Relaxed structures: BaP10

In BaP10, one P atom in 60 (site 6 of 8) was replaced by Sb or Pb. All runs used one cell of 66 atoms, in which the atoms and the lattice relaxed.

BaP10 (Cmc21), relaxed in r2SCAN:
{"group": "Cmc2_1", "cell": {"a": 6.485, "b": 12.86, "c": 12.124}, "sites": [["Ba", "4a", 0, 0.1869, 0.9996], ["P", "4a", 0, 0.068, 0.4477], ["P", "4a", 0, 0.0907, 0.7255], ["P", "4a", 0, 0.1879, 0.5774], ["P", "4a", 0, 0.39, 0.3999], ["P", "4a", 0, 0.4087, 0.2229], ["P", "4a", 0, 0.4472, 0.9399], ["P", "8b", 0.2454, 0.3747, 0.8404], ["P", "8b", 0.2495, 0.0229, 0.1901]]}

BaP10 (Cmc21), relaxed in PBEsol:
{"group": "Cmc2_1", "cell": {"a": 6.409, "b": 12.429, "c": 11.775}, "sites": [["Ba", "4a", 0, 0.1887, 0.0035], ["P", "4a", 0, 0.0697, 0.4492], ["P", "4a", 0, 0.0945, 0.7319], ["P", "4a", 0, 0.1977, 0.5797], ["P", "4a", 0, 0.3818, 0.3999], ["P", "4a", 0, 0.4022, 0.2172], ["P", "4a", 0, 0.4499, 0.9432], ["P", "8b", 0.2426, 0.3712, 0.839], ["P", "8b", 0.2482, 0.0216, 0.1857]]}

BaP10 (Cmc21), relaxed in r2SCAN+rVV10:
{"group": "Cmc2_1", "cell": {"a": 6.464, "b": 12.646, "c": 11.982}, "sites": [["Ba", "4a", 0, 0.1866, 0.0027], ["P", "4a", 0, 0.0713, 0.4477], ["P", "4a", 0, 0.0926, 0.7279], ["P", "4a", 0, 0.1935, 0.5792], ["P", "4a", 0, 0.389, 0.4013], ["P", "4a", 0, 0.406, 0.222], ["P", "4a", 0, 0.4453, 0.9399], ["P", "8b", 0.2451, 0.3715, 0.8383], ["P", "8b", 0.2492, 0.0221, 0.1884]]}

BaP10 (Cmc21), relaxed in HSE06:
{"group": "Cmc2_1", "cell": {"a": 6.454, "b": 12.917, "c": 12.086}, "sites": [["Ba", "4a", 0, 0.1887, 0.9976], ["P", "4a", 0, 0.064, 0.4484], ["P", "4a", 0, 0.0903, 0.7258], ["P", "4a", 0, 0.1851, 0.5758], ["P", "4a", 0, 0.3876, 0.3983], ["P", "4a", 0, 0.4091, 0.2212], ["P", "4a", 0, 0.4512, 0.9412], ["P", "8b", 0.245, 0.3781, 0.8424], ["P", "8b", 0.249, 0.0225, 0.1904]]}

BaP10 (Cmc21), relaxed in r2SCAN0:
{"group": "Cmc2_1", "cell": {"a": 6.452, "b": 12.862, "c": 12.083}, "sites": [["Ba", "4a", 0, 0.1878, 0.9989], ["P", "4a", 0, 0.0667, 0.4477], ["P", "4a", 0, 0.0904, 0.7252], ["P", "4a", 0, 0.1863, 0.5767], ["P", "4a", 0, 0.39, 0.3995], ["P", "4a", 0, 0.4096, 0.2229], ["P", "4a", 0, 0.4482, 0.9397], ["P", "8b", 0.2459, 0.3764, 0.841], ["P", "8b", 0.2492, 0.0224, 0.1907]]}

Sb substituting for P (site 6 of 8) in BaP10 (Cmc21), 1 in 60, relaxed in r2SCAN:
66
Lattice="9.7686 6.4548 0.0002 -9.7686 6.4548 0.0002 0 0.0004 12.1464" pbc="T T T"
P -3.254 4.039 0.916
P 3.256 4.017 0.937
P -0.002 10.494 0.916
P -1.634 6.747 2.31
P 1.633 6.748 2.307
P 4.88 6.748 2.307
P 8.146 6.747 2.31
P -8.122 6.712 2.365
P -4.903 6.712 2.365
P -3.246 5.271 2.726
P 0.001 5.284 2.705
P 3.256 5.284 2.728
P 6.511 5.284 2.705
P -0.01 11.726 2.726
P -6.512 5.232 2.842
P -1.655 1.609 4.135
P -1.601 8.064 4.135
P 1.599 8.07 4.129
P 4.913 8.07 4.129
P 1.647 1.609 4.154
P -4.903 8.064 4.154
P 0.004 5.043 4.852
P 6.509 5.043 4.852
P -6.512 5.073 4.983
P 0.004 7.139 5.333
P 6.509 7.139 5.333
P -0.011 0.869 5.449
P -6.512 7.185 5.383
P -3.245 7.324 5.45
P 3.256 7.331 5.428
Ba -3.256 4.037 6.101
Ba 3.256 4.052 6.066
Ba 0 10.492 6.101
P -0.034 2.42 7.012
P -3.222 8.875 7.013
P 3.256 8.865 7.009
P 1.634 6.149 8.374
P 4.878 6.149 8.374
P -8.151 6.194 8.38
P -4.874 6.194 8.38
P -1.617 6.155 8.387
P 8.13 6.155 8.387
P -0.018 1.175 8.81
P -3.238 7.63 8.81
P 0.011 7.622 8.766
P 3.256 7.608 8.796
P 6.502 7.622 8.766
P -6.512 7.672 8.75
P -4.783 4.785 10.11
P 1.527 11.24 10.11
P -1.536 4.844 10.216
P 1.6 4.834 10.198
P 4.912 4.834 10.198
P -1.72 11.299 10.216
P -6.512 8.118 10.849
P 0.027 7.88 10.912
P 6.485 7.88 10.912
P 0.039 5.788 11.412
P 6.474 5.788 11.412
P 3.256 5.542 11.496
P -3.205 5.566 11.469
P -0.051 12.021 11.469
Sb -6.512 5.819 11.674
Ba -0.03 2.411 12.122
Ba 3.256 8.772 12.085
Ba -3.227 8.866 12.122

Sb substituting for P (site 6 of 8) in BaP10 (Cmc21), 1 in 60, relaxed in PBEsol:
66
Lattice="9.6491 6.2326 -0.0064 -9.6491 6.2326 -0.0064 0 -0.0121 11.8038" pbc="T T T"
Ba -0.016 2.349 0.026
Ba 3.216 8.514 -0.003
Ba -3.2 8.581 0.02
P -3.235 3.774 0.902
P 3.216 3.752 0.914
P 0.018 10.007 0.896
P -1.622 6.496 2.184
P 1.625 6.491 2.185
P 4.808 6.491 2.185
P 8.055 6.496 2.184
P -8.025 6.469 2.251
P -4.841 6.469 2.251
P 0 5.015 2.558
P 6.433 5.015 2.558
P -6.433 4.963 2.696
P -3.209 5.04 2.71
P 3.216 5.041 2.717
P -0.008 11.273 2.703
P -1.648 1.594 4.002
P 1.645 1.589 4.041
P -4.862 7.821 4.035
P -1.568 7.826 3.996
P 1.564 7.83 3.99
P 4.868 7.83 3.99
P 0.001 4.763 4.71
P 6.432 4.763 4.71
P -6.433 4.779 4.841
P 0.003 6.857 5.212
P 6.43 6.857 5.212
P -0.016 0.848 5.322
P -6.433 6.885 5.277
P -3.2 7.081 5.315
P 3.216 7.095 5.291
Ba 3.216 3.884 5.935
Ba -3.223 3.868 5.973
Ba 0.006 10.101 5.966
P -0.041 2.452 6.845
P -3.176 8.685 6.838
P 3.216 8.672 6.843
P -1.608 5.946 8.097
P 1.621 5.94 8.084
P 4.812 5.94 8.084
P 8.041 5.946 8.097
P -8.056 6.001 8.074
P -4.809 6.001 8.074
P 0.009 7.432 8.442
P 6.424 7.432 8.442
P -6.433 7.5 8.416
P -0.018 1.174 8.638
P -3.199 7.407 8.632
P 3.216 7.377 8.623
P -4.743 4.543 9.763
P 1.526 10.775 9.757
P -1.498 4.625 9.91
P 1.558 4.618 9.897
P 4.875 4.618 9.897
P -1.718 10.858 9.903
P -6.433 7.948 10.525
P 0.022 7.712 10.591
P 6.411 7.712 10.591
P -3.186 5.332 11.144
P 0.034 5.624 11.129
P 6.399 5.624 11.129
P -0.031 11.564 11.137
P 3.216 5.33 11.183
Sb -6.433 5.648 11.351

Sb substituting for P (site 6 of 8) in BaP10 (Cmc21), 1 in 60, relaxed in r2SCAN+rVV10:
66
Lattice="9.7355 6.3441 -0.0008 -9.7355 6.3441 -0.0008 0 -0.0015 12.0082" pbc="T T T"
Ba -0.02 2.363 0.021
Ba -3.226 8.707 0.02
P -3.246 3.896 0.925
P 3.245 3.877 0.942
P 0.001 10.24 0.924
P -8.098 6.589 2.315
P -4.883 6.589 2.315
P -1.63 6.62 2.261
P 1.631 6.62 2.261
P 4.86 6.62 2.261
P 8.121 6.62 2.261
P -3.236 5.155 2.72
P 0.001 5.156 2.664
P 3.245 5.165 2.725
P 6.489 5.156 2.664
P -0.01 11.499 2.72
P -6.49 5.108 2.794
P -1.651 1.622 4.063
P 1.642 1.623 4.082
P -4.888 7.967 4.081
P -1.595 7.966 4.062
P 1.592 7.97 4.058
P 4.898 7.97 4.058
P 0.002 4.941 4.813
P 6.488 4.941 4.813
P -6.49 4.971 4.936
P 0.003 7.039 5.272
P 6.488 7.039 5.272
P -6.49 7.083 5.317
P -0.011 0.894 5.388
P -3.235 7.238 5.387
P 3.245 7.246 5.368
Ba 3.245 3.984 6.039
Ba -3.249 3.97 6.07
Ba 0.004 10.314 6.069
P -0.032 2.448 6.955
P -3.213 8.792 6.954
P 3.245 8.784 6.951
P -8.125 6.096 8.26
P -4.856 6.096 8.26
P -1.615 6.057 8.271
P 1.631 6.056 8.259
P 4.86 6.056 8.259
P 8.106 6.057 8.271
P -6.49 7.576 8.628
P -0.016 1.177 8.738
P -3.229 7.521 8.738
P 0.008 7.526 8.656
P 3.245 7.503 8.725
P 6.483 7.526 8.656
P -4.772 4.654 9.961
P 1.526 10.998 9.96
P -1.53 4.717 10.074
P 1.593 4.713 10.057
P 4.897 4.713 10.057
P -1.715 11.061 10.073
P -6.49 8.003 10.731
P 0.022 7.759 10.804
P 6.468 7.759 10.804
P -3.199 5.423 11.336
P 0.036 5.663 11.283
P 6.454 5.663 11.283
P -0.046 11.767 11.335
P 3.245 5.41 11.365
Sb -6.49 5.704 11.532
Ba 3.245 8.622 11.993

Sb substituting for P (site 6 of 8) in BaP10 (Cmc21), 1 in 60, relaxed in HSE06:
66
Lattice="9.7215 6.4851 0.0003 -9.7215 6.4851 0.0003 0 0.0006 12.115" pbc="T T T"
P -3.243 4.099 0.892
P 3.241 4.071 0.916
P 0.003 10.584 0.892
P -1.63 6.774 2.307
P 1.628 6.774 2.304
P 4.853 6.773 2.304
P 8.111 6.774 2.307
P -8.082 6.736 2.366
P -4.88 6.736 2.366
P -3.231 5.303 2.72
P 0 5.313 2.678
P 3.241 5.314 2.722
P 6.481 5.313 2.678
P -0.009 11.788 2.721
P -6.481 5.258 2.823
P -1.649 1.571 4.148
P -1.591 8.056 4.149
P 1.59 8.061 4.142
P 4.891 8.061 4.142
P 1.642 1.571 4.171
P -4.882 8.056 4.172
P 0.003 5.036 4.819
P 6.478 5.036 4.819
P -6.481 5.066 4.961
P 0.004 7.12 5.333
P 6.477 7.12 5.333
P -0.012 0.819 5.444
P -6.481 7.17 5.391
P -3.229 7.304 5.445
P 3.241 7.309 5.422
Ba 3.241 4.044 6.024
Ba -3.239 4.032 6.058
Ba -0.002 10.517 6.058
P -0.036 2.395 6.973
P -3.204 8.881 6.974
P 3.241 8.865 6.972
P -8.112 6.236 8.36
P -4.85 6.236 8.36
P -1.613 6.19 8.37
P 1.629 6.181 8.356
P 4.852 6.181 8.356
P 8.094 6.19 8.37
P -6.481 7.709 8.719
P 0.012 7.653 8.723
P 6.469 7.653 8.723
P -0.02 1.177 8.788
P 3.241 7.634 8.777
P -3.221 7.663 8.789
P -4.762 4.853 10.106
P 1.521 11.338 10.106
P -1.529 4.915 10.215
P 1.588 4.899 10.195
P 4.893 4.899 10.195
P -1.712 11.401 10.216
P -6.481 8.176 10.813
P 0.031 7.948 10.862
P 6.45 7.948 10.862
P -3.193 5.651 11.448
P 0.039 5.868 11.398
P 6.442 5.868 11.398
P -0.047 12.137 11.448
P 3.241 5.617 11.473
Sb -6.481 5.887 11.654
Ba 3.241 8.843 12.033
Ba -0.034 2.452 12.058
Ba -3.207 8.937 12.058

Sb substituting for P (site 6 of 8) in BaP10 (Cmc21), 1 in 60, relaxed in r2SCAN0:
66
Lattice="9.7198 6.4589 0.0004 -9.7198 6.4589 0.0004 0 0.0009 12.1099" pbc="T T T"
P 3.24 4.042 0.928
P -3.237 4.064 0.905
P -0.003 10.523 0.905
P -1.627 6.745 2.311
P 1.626 6.746 2.308
P 4.854 6.746 2.308
P 8.107 6.745 2.311
P -8.084 6.711 2.364
P -4.875 6.711 2.364
P -3.23 5.281 2.715
P 0.001 5.298 2.698
P 3.24 5.293 2.717
P 6.479 5.298 2.698
P -0.01 11.739 2.715
P -6.48 5.249 2.83
P -1.644 1.587 4.131
P 1.636 1.588 4.149
P -4.876 8.047 4.149
P -1.596 8.046 4.131
P 1.594 8.051 4.125
P 4.886 8.052 4.125
P 0.003 5.047 4.833
P 6.476 5.047 4.833
P -6.48 5.078 4.96
P 0.003 7.13 5.315
P 6.476 7.13 5.315
P -0.011 0.852 5.433
P -6.48 7.178 5.363
P -3.229 7.311 5.433
P 3.24 7.316 5.413
Ba 3.24 4.042 6.039
Ba -3.24 4.029 6.071
Ba 0 10.488 6.071
P -0.033 2.401 6.981
P 3.24 8.849 6.979
P -3.207 8.86 6.982
P -8.112 6.206 8.359
P -4.848 6.206 8.359
P -1.611 6.166 8.37
P 1.628 6.161 8.357
P 4.852 6.161 8.357
P 8.091 6.166 8.37
P 0.011 7.617 8.741
P 6.469 7.617 8.741
P -6.48 7.664 8.726
P -0.018 1.172 8.778
P -3.222 7.631 8.779
P 3.24 7.609 8.767
P -4.756 4.811 10.087
P 1.516 11.27 10.088
P -1.533 4.872 10.193
P 1.595 4.86 10.175
P 4.885 4.86 10.175
P -1.707 11.33 10.194
P -6.48 8.112 10.815
P 0.027 7.884 10.876
P 6.453 7.884 10.876
P -3.19 5.591 11.437
P 0.038 5.804 11.376
P 6.442 5.804 11.376
P -0.05 12.05 11.438
P 3.24 5.565 11.463
Sb -6.48 5.827 11.622
Ba 3.24 8.792 12.049
Ba -0.028 2.427 12.075
Ba -3.212 8.886 12.076

Pb substituting for P (site 6 of 8) in BaP10 (Cmc21), 1 in 60, relaxed in r2SCAN:
66
Lattice="9.7893 6.4671 0.0039 -9.7893 6.4671 0.0039 0 0.0074 12.1023" pbc="T T T"
P -3.274 4.037 0.939
P 3.263 4.044 0.911
P 0.01 10.504 0.943
P -1.641 6.758 2.303
P 1.635 6.765 2.283
P 4.892 6.765 2.283
P 8.168 6.758 2.303
P -8.155 6.742 2.37
P -4.898 6.742 2.37
P -3.249 5.28 2.736
P 0.003 5.298 2.698
P 3.263 5.304 2.705
P 6.523 5.298 2.698
P -0.014 11.747 2.74
P -6.526 5.274 2.766
P -1.65 1.61 4.123
P -1.613 8.077 4.127
P 1.599 8.097 4.094
P 4.927 8.097 4.094
P 1.672 1.573 4.2
P -4.935 8.04 4.204
P 0.012 5.066 4.845
P 6.514 5.066 4.845
P -6.526 4.981 4.903
P 0.011 7.165 5.313
P 6.515 7.165 5.313
P -6.526 7.061 5.394
P 3.263 7.373 5.395
P -0.025 0.849 5.456
P -3.239 7.316 5.46
Ba 3.263 4.089 5.99
Ba -3.25 4.017 6.14
Ba -0.013 10.484 6.143
P -0.021 2.403 7.013
P -3.242 8.87 7.017
P 3.263 8.907 6.975
P 1.638 6.192 8.337
P 4.888 6.192 8.337
P -8.198 6.137 8.371
P -4.854 6.137 8.371
P -1.607 6.166 8.377
P 8.133 6.166 8.377
P -6.526 7.599 8.694
P 0.004 7.66 8.726
P 6.522 7.66 8.726
P -0.007 1.142 8.797
P -3.256 7.609 8.801
P 3.263 7.646 8.757
P -4.721 4.712 10.051
P 1.458 11.179 10.055
P -1.504 4.885 10.222
P 1.598 4.892 10.169
P 4.928 4.892 10.169
P -1.759 11.352 10.226
P -6.526 8.315 10.685
P 0.03 7.947 10.867
P 6.497 7.947 10.867
P -3.222 5.559 11.432
P 3.263 5.597 11.447
P 0.058 5.86 11.395
P 6.468 5.86 11.395
P -0.041 12.026 11.436
Pb -6.526 5.976 11.713
Ba -0.023 2.427 12.038
Ba -3.24 8.894 12.042
Ba 3.263 8.854 11.981

Pb substituting for P (site 6 of 8) in BaP10 (Cmc21), 1 in 60, relaxed in PBEsol:
66
Lattice="9.6657 6.2386 -0.0075 -9.6657 6.2386 -0.0075 0 -0.0139 11.7634" pbc="T T T"
Ba -0.004 2.361 0.007
Ba -3.218 8.6 0
P -3.242 3.757 0.928
P 3.222 3.777 0.871
P 0.02 9.995 0.92
P -1.633 6.494 2.175
P 1.627 6.496 2.157
P 4.817 6.496 2.157
P 8.077 6.494 2.175
P -8.063 6.493 2.256
P -4.825 6.493 2.256
P 0.001 5.02 2.545
P 6.442 5.02 2.545
P -6.444 5.004 2.595
P -3.211 5.035 2.722
P 3.222 5.045 2.686
P -0.011 11.274 2.715
P -1.643 1.587 3.992
P -1.579 7.826 3.984
P 1.563 7.844 3.95
P 4.881 7.844 3.95
P 1.674 1.538 4.099
P -4.896 7.777 4.092
P -6.444 4.654 4.733
P 0.011 4.772 4.696
P 6.433 4.772 4.696
P 0.011 6.869 5.189
P 6.433 6.869 5.189
P -0.033 0.824 5.335
P -6.444 6.723 5.278
P -3.189 7.062 5.328
P 3.222 7.13 5.256
Ba 3.222 3.91 5.874
Ba -3.204 3.845 5.993
Ba -0.018 10.084 5.985
P -3.202 8.671 6.843
P 3.222 8.711 6.803
P -0.02 2.432 6.85
P 1.619 5.977 8.048
P 4.824 5.977 8.048
P -8.102 5.93 8.058
P -4.785 5.93 8.058
P -1.603 5.953 8.093
P 8.046 5.953 8.093
P -6.444 7.405 8.33
P -0.002 7.465 8.406
P 6.446 7.465 8.406
P 0.003 1.143 8.633
P -3.225 7.381 8.626
P 3.222 7.411 8.58
P -4.675 4.439 9.69
P 1.453 10.678 9.683
P -1.468 4.661 9.921
P 1.549 4.672 9.87
P 4.894 4.672 9.87
P -1.754 10.9 9.914
P -6.444 8.134 10.338
P 0.023 7.777 10.55
P 6.421 7.777 10.55
P -3.212 5.302 11.111
P 3.222 5.381 11.132
P 0.05 5.694 11.117
P 6.394 5.694 11.117
P -0.01 11.541 11.104
Pb -6.444 5.789 11.329
Ba 3.222 8.57 11.72

Pb substituting for P (site 6 of 8) in BaP10 (Cmc21), 1 in 60, relaxed in r2SCAN+rVV10:
66
Lattice="9.7539 6.3549 0.0016 -9.7539 6.3549 0.0016 0 0.003 11.9602" pbc="T T T"
P -3.265 3.89 0.948
P 3.251 3.9 0.913
P 0.014 10.245 0.95
P 1.633 6.632 2.234
P 4.87 6.632 2.234
P -8.131 6.618 2.318
P -4.874 6.618 2.318
P -1.639 6.627 2.251
P 8.141 6.627 2.251
P -6.503 5.152 2.716
P -3.239 5.161 2.73
P 0.003 5.168 2.654
P 3.251 5.18 2.7
P 6.5 5.168 2.654
P -0.013 11.516 2.732
P -1.645 1.622 4.047
P -1.606 7.977 4.049
P 1.593 7.994 4.018
P 4.91 7.994 4.018
P 1.667 1.589 4.125
P -4.918 7.944 4.127
P 0.01 4.962 4.803
P 6.492 4.962 4.803
P -6.503 4.88 4.856
P 0.01 7.064 5.248
P 6.493 7.064 5.248
P -6.503 6.963 5.325
P 3.251 7.284 5.331
P -0.024 0.876 5.392
P -3.227 7.231 5.393
Ba 3.251 4.015 5.969
Ba -3.239 3.953 6.099
Ba -0.012 10.308 6.101
P 3.251 8.823 6.913
P -0.019 2.433 6.952
P -3.233 8.788 6.954
P -8.167 6.042 8.247
P -4.839 6.042 8.247
P 1.633 6.094 8.217
P 4.87 6.094 8.217
P -1.608 6.067 8.257
P 8.11 6.067 8.257
P -6.503 7.505 8.572
P 0 7.56 8.613
P 6.502 7.56 8.613
P -0.003 1.147 8.723
P -3.248 7.502 8.725
P 3.251 7.537 8.682
P -4.707 4.572 9.887
P 1.456 10.927 9.889
P 1.589 4.765 10.021
P 4.913 4.765 10.021
P -1.501 4.754 10.075
P -1.751 11.109 10.077
P -6.503 8.189 10.577
P 0.025 7.819 10.758
P 6.478 7.819 10.758
P -3.221 5.408 11.293
P 3.251 5.458 11.31
P 0.054 5.728 11.261
P 6.448 5.728 11.261
P -0.031 11.763 11.294
Pb -6.503 5.844 11.557
Ba 3.251 8.693 11.892
Ba -0.014 2.377 11.95
Ba -3.237 8.732 11.952

Pb substituting for P (site 6 of 8) in BaP10 (Cmc21), 1 in 60, relaxed in HSE06:
66
Lattice="9.7423 6.4955 -0.001 -9.7423 6.4955 -0.001 0 -0.0018 12.0739" pbc="T T T"
P -3.258 4.096 0.912
P 3.247 4.096 0.88
P 0.011 10.591 0.911
P -1.636 6.781 2.299
P 1.629 6.784 2.277
P 4.866 6.784 2.277
P 8.131 6.781 2.299
P -8.116 6.765 2.37
P -4.874 6.765 2.37
P -6.495 5.296 2.726
P -3.235 5.31 2.728
P 0.002 5.322 2.667
P 3.247 5.328 2.693
P 6.493 5.322 2.667
P -0.012 11.806 2.727
P -1.644 1.565 4.142
P -1.603 8.06 4.141
P 1.588 8.081 4.105
P 4.907 8.081 4.105
P 1.672 1.519 4.233
P -4.92 8.015 4.232
P 0.012 5.049 4.807
P 6.482 5.049 4.807
P -6.495 4.942 4.854
P 0.012 7.136 5.312
P 6.483 7.136 5.312
P -6.495 7.006 5.399
P 3.247 7.349 5.385
P -0.028 0.789 5.457
P -3.219 7.284 5.456
Ba 3.247 4.084 5.943
Ba -3.23 4.003 6.092
Ba -0.017 10.499 6.091
P 3.247 8.905 6.935
P -0.02 2.368 6.978
P -3.228 8.863 6.977
P -8.164 6.161 8.347
P -4.825 6.161 8.347
P 1.632 6.219 8.317
P 4.863 6.219 8.317
P -1.603 6.192 8.36
P 8.098 6.192 8.36
P -6.495 7.618 8.636
P 0.005 7.685 8.681
P 3.247 7.668 8.735
P 6.49 7.685 8.681
P -0.006 1.135 8.781
P -3.241 7.631 8.78
P -4.704 4.775 10.057
P 1.457 11.27 10.056
P -1.495 4.948 10.221
P 1.584 4.952 10.163
P 4.91 4.952 10.163
P -1.752 11.443 10.22
P -6.495 8.384 10.61
P 0.033 8.01 10.815
P 6.462 8.01 10.815
P -3.206 5.638 11.414
P 3.247 5.665 11.422
P 0.06 5.936 11.38
P 6.435 5.936 11.38
P -0.042 12.133 11.413
Pb -6.495 6.065 11.672
Ba 3.247 8.921 11.923
Ba -0.028 2.463 11.976
Ba -3.219 8.958 11.975
